Relaxed structures: Zr3Pd4

In Zr3Pd4, one Pd atom in 16 (site 2 of 3) was replaced by Li, Ni or In. All runs used one cell of 28 atoms, in which the atoms and the lattice relaxed.

Zr3Pd4 (R-3), relaxed in r2SCAN (our DFT code):
{"group": "R-3", "cell": {"a": 12.557, "c": 5.554}, "sites": [["Pd", "3a", 0, 0, 0], ["Pd", "3b", 0, 0, 0.5], ["Pd", "18f", 0.0543, 0.7845, 0.7072], ["Zr", "18f", 0.0426, 0.8262, 0.2237]]}

Zr3Pd4 (R-3), relaxed in PBEsol (our DFT code):
{"group": "R-3", "cell": {"a": 12.461, "c": 5.503}, "sites": [["Pd", "3a", 0, 0, 0], ["Pd", "3b", 0, 0, 0.5], ["Pd", "18f", 0.0543, 0.7849, 0.7082], ["Zr", "18f", 0.0433, 0.8267, 0.224]]}

Zr3Pd4 (R-3), relaxed in BEEF-vdW (VASP):
{"group": "R-3", "cell": {"a": 12.659, "c": 5.623}, "sites": [["Pd", "3a", 0, 0, 0], ["Pd", "3b", 0, 0, 0.5], ["Pd", "18f", 0.0543, 0.7859, 0.7054], ["Zr", "18f", 0.0435, 0.8259, 0.2208]]}

Zr3Pd4 (R-3), relaxed in r2SCAN+rVV10 (our DFT code):
{"group": "R-3", "cell": {"a": 12.508, "c": 5.537}, "sites": [["Pd", "3a", 0, 0, 0], ["Pd", "3b", 0, 0, 0.5], ["Pd", "18f", 0.0542, 0.7848, 0.7074], ["Zr", "18f", 0.0428, 0.8263, 0.2238]]}

Zr3Pd4 (R-3), relaxed in HSE06 (our DFT code):
{"group": "R-3", "cell": {"a": 12.534, "c": 5.554}, "sites": [["Pd", "3a", 0, 0, 0], ["Pd", "3b", 0, 0, 0.5], ["Pd", "18f", 0.0543, 0.7846, 0.7052], ["Zr", "18f", 0.0422, 0.8251, 0.2214]]}

Zr3Pd4 (R-3), relaxed in HISS (our DFT code):
{"group": "R-3", "cell": {"a": 12.517, "c": 5.562}, "sites": [["Pd", "3a", 0, 0, 0], ["Pd", "3b", 0, 0, 0.5], ["Pd", "18f", 0.054, 0.7848, 0.7048], ["Zr", "18f", 0.0419, 0.8246, 0.2206]]}

Li substituting for Pd (site 2 of 3) in Zr3Pd4 (R-3), 1 in 16, relaxed in r2SCAN (our DFT code):
{"group": "R-3", "cell": {"a": 12.569, "c": 11.125}, "sites": [["Li", "3a", 0, 0, 0], ["Pd", "3b", 0, 0, 0.5], ["Pd", "6c", 0, 0, 0.2175], ["Pd", "18f", 0.0525, 0.7909, 0.8977], ["Pd", "18f", 0.055, 0.7814, 0.398], ["Zr", "18f", 0.0413, 0.8344, 0.6431], ["Zr", "18f", 0.0452, 0.8167, 0.1429]]}

Li substituting for Pd (site 2 of 3) in Zr3Pd4 (R-3), 1 in 16, relaxed in PBEsol (our DFT code):
{"group": "R-3", "cell": {"a": 12.471, "c": 11.025}, "sites": [["Li", "3a", 0, 0, 0], ["Pd", "3b", 0, 0, 0.5], ["Pd", "6c", 0, 0, 0.2199], ["Pd", "18f", 0.0527, 0.7911, 0.8972], ["Pd", "18f", 0.055, 0.7816, 0.3977], ["Zr", "18f", 0.042, 0.8345, 0.6426], ["Zr", "18f", 0.0457, 0.8175, 0.1425]]}

Li substituting for Pd (site 2 of 3) in Zr3Pd4 (R-3), 1 in 16, relaxed in BEEF-vdW (VASP):
{"group": "R-3", "cell": {"a": 12.666, "c": 11.267}, "sites": [["Li", "3a", 0, 0, 0], ["Pd", "3b", 0, 0, 0.5], ["Pd", "6c", 0, 0, 0.2178], ["Pd", "18f", 0.0525, 0.7927, 0.8995], ["Pd", "18f", 0.055, 0.7828, 0.3993], ["Zr", "18f", 0.0422, 0.8342, 0.6446], ["Zr", "18f", 0.0459, 0.816, 0.1447]]}

Li substituting for Pd (site 2 of 3) in Zr3Pd4 (R-3), 1 in 16, relaxed in r2SCAN+rVV10 (our DFT code):
{"group": "R-3", "cell": {"a": 12.527, "c": 11.081}, "sites": [["Li", "3a", 0, 0, 0], ["Pd", "3b", 0, 0, 0.5], ["Pd", "6c", 0, 0, 0.2181], ["Pd", "18f", 0.0524, 0.7909, 0.8975], ["Pd", "18f", 0.0549, 0.7818, 0.3979], ["Zr", "18f", 0.0414, 0.8343, 0.6429], ["Zr", "18f", 0.0452, 0.8171, 0.1425]]}

Li substituting for Pd (site 2 of 3) in Zr3Pd4 (R-3), 1 in 16, relaxed in HSE06 (our DFT code):
{"group": "R-3", "cell": {"a": 12.565, "c": 11.098}, "sites": [["Li", "3a", 0, 0, 0], ["Pd", "3b", 0, 0, 0.5], ["Pd", "6c", 0, 0, 0.2166], ["Pd", "18f", 0.0524, 0.7903, 0.8984], ["Pd", "18f", 0.0549, 0.7821, 0.3989], ["Zr", "18f", 0.0407, 0.8328, 0.645], ["Zr", "18f", 0.0451, 0.8159, 0.1438]]}

Li substituting for Pd (site 2 of 3) in Zr3Pd4 (R-3), 1 in 16, relaxed in HISS (our DFT code):
{"group": "R-3", "cell": {"a": 12.555, "c": 11.109}, "sites": [["Li", "3a", 0, 0, 0], ["Pd", "3b", 0, 0, 0.5], ["Pd", "6c", 0, 0, 0.2157], ["Pd", "18f", 0.0519, 0.7905, 0.8988], ["Pd", "18f", 0.0546, 0.7824, 0.3992], ["Zr", "18f", 0.0405, 0.8324, 0.6455], ["Zr", "18f", 0.0449, 0.8153, 0.1445]]}

Ni substituting for Pd (site 2 of 3) in Zr3Pd4 (R-3), 1 in 16, relaxed in r2SCAN (our DFT code):
{"group": "R-3", "cell": {"a": 12.565, "c": 11.024}, "sites": [["Ni", "3a", 0, 0, 0], ["Pd", "3b", 0, 0, 0.5], ["Pd", "6c", 0, 0, 0.2397], ["Pd", "18f", 0.0535, 0.7836, 0.8939], ["Pd", "18f", 0.0538, 0.7845, 0.3953], ["Zr", "18f", 0.0414, 0.8275, 0.6379], ["Zr", "18f", 0.0425, 0.8271, 0.1337]]}

Ni substituting for Pd (site 2 of 3) in Zr3Pd4 (R-3), 1 in 16, relaxed in PBEsol (our DFT code):
{"group": "R-3", "cell": {"a": 12.469, "c": 10.925}, "sites": [["Ni", "3a", 0, 0, 0], ["Pd", "3b", 0, 0, 0.5], ["Pd", "6c", 0, 0, 0.2409], ["Pd", "18f", 0.0536, 0.7836, 0.8935], ["Pd", "18f", 0.0539, 0.7849, 0.3948], ["Zr", "18f", 0.0422, 0.8277, 0.6377], ["Zr", "18f", 0.0431, 0.8279, 0.1336]]}

Ni substituting for Pd (site 2 of 3) in Zr3Pd4 (R-3), 1 in 16, relaxed in BEEF-vdW (VASP):
{"group": "R-3", "cell": {"a": 12.671, "c": 11.156}, "sites": [["Ni", "3a", 0, 0, 0], ["Pd", "3b", 0, 0, 0.5], ["Pd", "6c", 0, 0, 0.2417], ["Pd", "18f", 0.0535, 0.7844, 0.8945], ["Pd", "18f", 0.0537, 0.786, 0.3958], ["Zr", "18f", 0.0423, 0.8268, 0.6388], ["Zr", "18f", 0.0431, 0.8275, 0.1345]]}

Ni substituting for Pd (site 2 of 3) in Zr3Pd4 (R-3), 1 in 16, relaxed in r2SCAN+rVV10 (our DFT code):
{"group": "R-3", "cell": {"a": 12.517, "c": 10.988}, "sites": [["Ni", "3a", 0, 0, 0], ["Pd", "3b", 0, 0, 0.5], ["Pd", "6c", 0, 0, 0.24], ["Pd", "18f", 0.0535, 0.7837, 0.8938], ["Pd", "18f", 0.0538, 0.7848, 0.3952], ["Zr", "18f", 0.0416, 0.8276, 0.6379], ["Zr", "18f", 0.0426, 0.8273, 0.1336]]}

Ni substituting for Pd (site 2 of 3) in Zr3Pd4 (R-3), 1 in 16, relaxed in HSE06 (our DFT code):
{"group": "R-3", "cell": {"a": 12.545, "c": 11.018}, "sites": [["Ni", "3a", 0, 0, 0], ["Pd", "3b", 0, 0, 0.5], ["Pd", "6c", 0, 0, 0.2381], ["Pd", "18f", 0.0536, 0.784, 0.8951], ["Pd", "18f", 0.054, 0.7844, 0.3966], ["Zr", "18f", 0.0409, 0.8269, 0.6394], ["Zr", "18f", 0.0422, 0.8255, 0.1352]]}

Ni substituting for Pd (site 2 of 3) in Zr3Pd4 (R-3), 1 in 16, relaxed in HISS (our DFT code):
{"group": "R-3", "cell": {"a": 12.528, "c": 11.031}, "sites": [["Ni", "3a", 0, 0, 0], ["Pd", "3b", 0, 0, 0.5], ["Pd", "6c", 0, 0, 0.2386], ["Pd", "18f", 0.0533, 0.7842, 0.8954], ["Pd", "18f", 0.0536, 0.7847, 0.3967], ["Zr", "18f", 0.0408, 0.8263, 0.6397], ["Zr", "18f", 0.0419, 0.8252, 0.1355]]}

In substituting for Pd (site 2 of 3) in Zr3Pd4 (R-3), 1 in 16, relaxed in r2SCAN (our DFT code):
{"group": "R-3", "cell": {"a": 12.628, "c": 11.169}, "sites": [["In", "3a", 0, 0, 0], ["Pd", "3b", 0, 0, 0.5], ["Pd", "6c", 0, 0, 0.2408], ["Pd", "18f", 0.0535, 0.7916, 0.8988], ["Pd", "18f", 0.0549, 0.7799, 0.3972], ["Zr", "18f", 0.0432, 0.8308, 0.6383], ["Zr", "18f", 0.0436, 0.815, 0.1471]]}

In substituting for Pd (site 2 of 3) in Zr3Pd4 (R-3), 1 in 16, relaxed in PBEsol (our DFT code):
{"group": "R-3", "cell": {"a": 12.528, "c": 11.062}, "sites": [["In", "3a", 0, 0, 0], ["Pd", "3b", 0, 0, 0.5], ["Pd", "6c", 0, 0, 0.2424], ["Pd", "18f", 0.0537, 0.7916, 0.8982], ["Pd", "18f", 0.0548, 0.7803, 0.3969], ["Zr", "18f", 0.0441, 0.831, 0.6383], ["Zr", "18f", 0.0443, 0.8159, 0.1468]]}

In substituting for Pd (site 2 of 3) in Zr3Pd4 (R-3), 1 in 16, relaxed in BEEF-vdW (VASP):
{"group": "R-3", "cell": {"a": 12.714, "c": 11.326}, "sites": [["In", "3a", 0, 0, 0], ["Pd", "3b", 0, 0, 0.5], ["Pd", "6c", 0, 0, 0.2436], ["Pd", "18f", 0.0536, 0.7925, 0.9], ["Pd", "18f", 0.0544, 0.782, 0.3982], ["Zr", "18f", 0.0444, 0.8296, 0.6401], ["Zr", "18f", 0.0444, 0.8155, 0.1485]]}

In substituting for Pd (site 2 of 3) in Zr3Pd4 (R-3), 1 in 16, relaxed in r2SCAN+rVV10 (our DFT code):
{"group": "R-3", "cell": {"a": 12.577, "c": 11.132}, "sites": [["In", "3a", 0, 0, 0], ["Pd", "3b", 0, 0, 0.5], ["Pd", "6c", 0, 0, 0.241], ["Pd", "18f", 0.0533, 0.7918, 0.8987], ["Pd", "18f", 0.0547, 0.7803, 0.3971], ["Zr", "18f", 0.0433, 0.8308, 0.6383], ["Zr", "18f", 0.0438, 0.8153, 0.1469]]}

In substituting for Pd (site 2 of 3) in Zr3Pd4 (R-3), 1 in 16, relaxed in HSE06 (our DFT code):
{"group": "R-3", "cell": {"a": 12.611, "c": 11.16}, "sites": [["In", "3a", 0, 0, 0], ["Pd", "3b", 0, 0, 0.5], ["Pd", "6c", 0, 0, 0.2397], ["Pd", "18f", 0.0534, 0.7916, 0.8999], ["Pd", "18f", 0.0548, 0.7801, 0.398], ["Zr", "18f", 0.0428, 0.8294, 0.6396], ["Zr", "18f", 0.0434, 0.814, 0.1483]]}

In substituting for Pd (site 2 of 3) in Zr3Pd4 (R-3), 1 in 16, relaxed in HISS (our DFT code):
{"group": "R-3", "cell": {"a": 12.591, "c": 11.177}, "sites": [["In", "3a", 0, 0, 0], ["Pd", "3b", 0, 0, 0.5], ["Pd", "6c", 0, 0, 0.2381], ["Pd", "18f", 0.0528, 0.7919, 0.9001], ["Pd", "18f", 0.0546, 0.7804, 0.3982], ["Zr", "18f", 0.0423, 0.8291, 0.6401], ["Zr", "18f", 0.0432, 0.8134, 0.1487]]}
